Computed properties of Ba2HfPdO6 (Fm-3m)

Ba2HfPdO6 was derived from Ba2ZrPdO6 (Fm-3m) by replacing Zr by Hf.

Method
The geometry is from r2SCAN (our DFT code, 500 eV cutoff) under symmetry constraints. Single-point runs followed with the hybrid HSE06 (our DFT code). Values from PBEsol (VASP) follow a separate relaxation.

Computing times, on virtual CPUs of a shared AMD EPYC server
Method | k-points | One run
r2SCAN (our DFT code) | 6×6×6 | 28 s on 1 CPU
r2SCAN (VASP) | 6×6×6 | not given
PBEsol (VASP) | 6×6×6 | not given
rSCAN (VASP) | 6×6×6 | not given
HSE06 (our DFT code) | 3×3×3 | 29 s on 1 CPU
DD-RSH-CAM (VASP) | 3×3×3 | not given
PBEsol+DMFT (w2dynamics) | 12×12×12 | not given
One run is the wall time to compute the 10-atom cell from scratch, at fixed geometry with those k-points, plus any analysis of its bands, orbitals and charges, which differs between methods. One run of DD-RSH-CAM (VASP) leaves out the run for its permittivity. DMFT's k-points and times are for primitive cells, which can have fewer atoms, and one run covers its bands and all the iterations of its loop.

For the thermal conductivity, force constants were fitted to randomly displaced supercells, with k-meshes of their own, for the phonons' Boltzmann equation with three-phonon, four-phonon and isotope scattering. The crystal is perfect, ordered and at its 0 K volume, and conduction and scattering by electrons are left out. With r2SCAN or PBEsol, half of about 90 measured crystals came within a fifth and nine in ten within a factor of 2, not counting the softest and most anharmonic, for which no value is given. Heat that tunnels between modes is added, by Wigner's formula. A learned potential lacks long-range dipole forces, and is typically 10 to 25% from DFT.

Structure
{"space_group": "Fm-3m (No. 225)", "abc_angstrom": [8.168, 8.168, 8.168], "angles": [90, 90, 90], "sites": [["O", "24e", 0, 0, 0.2469], ["Hf", "4b", 0, 0, 0.5], ["Pd", "4a", 0, 0, 0], ["Ba", "8c", 0.25, 0.25, 0.25]]}

Properties
Property | Method and value
Band gap (eV) | r2SCAN gives 1.53, HSE06 gives 2.89, PBEsol gives 1.20
Formation energy (eV/atom) | r2SCAN gives −2.635, PBEsol gives −2.547
Volume per atom (Å³) | r2SCAN gives 13.62, PBEsol gives 13.31
Mean lattice thermal conductivity at 300 K (W/(m K)) | r2SCAN gives 8.28

In r2SCAN the gap is direct; the valence edge is mainly O p and Pd d; the conduction edge is mainly Pd d and O p. The hybrid DD-RSH-CAM in the program VASP disagrees on the band gap, giving 3.64 eV. Dynamical mean-field theory (PBEsol+DMFT in w2dynamics; U = 5.2 eV and J = 0.7 eV on Pd d; a static U of 8 eV on O p) describes the paramagnet at 600 K. Such results depend on U and J, and a gap is typically 0.6 eV off. The paramagnet is an insulator, whose states are 40% Pd d just below the gap and 51% just above. It has a gap of about 2.4 eV and no large unscreened d moment.

Stability
At 0 K, r2SCAN finds no imaginary vibration at the zone centre.